Relaxed structures: Mn3Fe2Ni5

In Mn3Fe2Ni5, every Mn atom was replaced by Cr, Co, Cu or Pt. Each began in the structure of Mn3Fe2Ni5, and the atoms and the lattice relaxed within its symmetry.

Pt3Fe2Ni5 (P4/mmm), held on the lattice of Mn3Fe2Ni5, spin-polarized, relaxed in PBE (Quantum ESPRESSO):
{"group": "P4/mmm", "cell": {"a": 2.978, "c": 13.635}, "sites": [["Fe", "2g", 0, 0, 0.0962], ["Ni", "1c", 0.5, 0.5, 0], ["Ni", "2h", 0.5, 0.5, 0.1794], ["Ni", "2h", 0.5, 0.5, 0.3952], ["Pt", "1b", 0, 0, 0.5], ["Pt", "2g", 0, 0, 0.289]]}
